Computed properties of IrAu5 (C2/m)

This crystal was built from RhAu5 (Cm) by replacing Rh by Ir.

Method
Our DFT code relaxed the cell in r2SCAN, with our DFT code's soft PAW datasets, plane waves to 500 eV, Gaussian smearing of 0.1 eV. A copy was also relaxed with the hybrid HSE06 (our DFT code) and PBEsol (our DFT code).

Computing times, on virtual CPUs of a shared AMD EPYC server
Method | k-points | One run
r2SCAN (our DFT code) | 13×13×7 | 96 s on 4 CPUs
r2SCAN (VASP) | 13×13×7 | not given
PBEsol (our DFT code) | 13×13×7 | 99 s on 2 CPUs
LAK (VASP) | 13×13×7 | not given
HSE06 (our DFT code) | 11×11×6 | 1.8 min on 16 CPUs
One run is the wall time to compute the 6-atom cell from scratch, at fixed geometry with those k-points, plus any analysis of its bands, orbitals and charges, which differs between methods.

r2SCAN tends to overstate a metal's moments. HSE06 tends to make a metal's bands too wide and its moments too large, so a GGA is often nearer to measurement. The density of states is a broadened average over interpolated bands, and can be 20% or more from the value at the Fermi level itself. Bulk IrAu5 was computed with parallel spins. At its relaxed geometry under PBEsol, one antiparallel start ends within 15 meV per magnetic atom, so the true order is left open. That test may not hold for r2SCAN, which finds much larger moments.

Structure
The crystal is monoclinic (C2/m). Its primitive cell in fractional coordinates:
a, b, c = 2.822, 6.425, 5.916 Å; α, β, γ = 103.34°, 90°, 102.69°
Ir 0.0276 0.0552 0.0548
Au 0.0276 0.0552 0.5548
Au 0.3611 0.7222 0.728
Au 0.3662 0.7324 0.218
Au 0.6941 0.3883 0.3815
Au 0.6891 0.3781 0.8915

Stability
At 0 K, the machine-learned potential PET-OMat-S finds no imaginary vibration in a supercell of 12 atoms. In r2SCAN it is unstable against its elements.

Properties
Formation energy (eV/atom): r2SCAN gives 0.198, HSE06 gives 0.207, PBEsol gives 0.193
Spin moment per atom (μB): r2SCAN gives 0.12, HSE06 gives 0.14, PBEsol gives 0.06
Volume per atom (Å³): r2SCAN gives 16.95, HSE06 gives 16.94, PBEsol gives 16.49
Density of states at E_F (states/eV per atom): r2SCAN gives 0.42, HSE06 gives 0.28, PBEsol gives 0.61

It has no band gap in r2SCAN, and the states at the Fermi level are mainly Ir d and Au d. It has none in HSE06 either.